Computed properties of CuBiO3 (R-3c)

CuBiO3 was built from LiNbO3 (R-3c) by replacing Nb by Bi, then replacing Li by Cu.

VASP relaxed the cell in PBE, with PBE PAW potentials (O, Cu, Bi_d), a 520 eV cutoff, Gaussian smearing of 0.1 eV. That geometry also served for MS2 (VASP). A copy was also relaxed with the machine-learned potential MACE-MPA-0.

Computing times, on virtual CPUs of a shared server
Method | k-points | One run
PBE (VASP) | 7×7×7 | 3.5 min on 2 CPUs
MS2 (VASP) | 7×7×7 | 8.9 min on 4 CPUs
MACE-MPA-0 | n/a | under 1 s on 1 CPU
One run is the wall time to compute the 10-atom cell from scratch, at fixed geometry with those k-points, plus any analysis of its bands, orbitals and charges, which differs between methods.

The density of states is a broadened average over interpolated bands, and can be 20% or more from the value at the Fermi level itself. The orbitals' densities at the program's own Fermi level add up to more than the PBE density of states. Two such values in three are over 10% too low, and some by half.

{"space_group": "R-3c (No. 167, hexagonal axes)", "abc_angstrom": [5.583, 5.583, 15.222], "angles": [90, 90, 120], "sites": [["Cu", "6a", 0, 0, 0.25], ["O", "18e", 0, 0.6595, 0.25], ["Bi", "6b", 0, 0, 0]]}

At 0 K, PBE finds no imaginary vibration at the zone centre, though local-orbital RPBE in the program SIESTA finds it unstable, with imaginary vibration at the zone centre (down to 75i cm⁻¹).

Formation energy (eV/atom): PBE gives −0.735, MACE-MPA-0 gives −0.916
Volume per atom (Å³): PBE gives 13.70, MACE-MPA-0 gives 14.32
Bulk modulus (GPa): MACE-MPA-0 gives 78
Density of states at E_F (states/eV per atom): PBE gives 0.44, MS2 gives 0.36
Highest phonon at Γ (cm⁻¹): PBE gives 480, MACE-MPA-0 gives 479

It has no band gap in PBE, and the states at the Fermi level are mainly Cu d and O p. Local-orbital RPBE in the program SIESTA disagrees on the density of states at E_F, giving 0.66 states/eV per atom.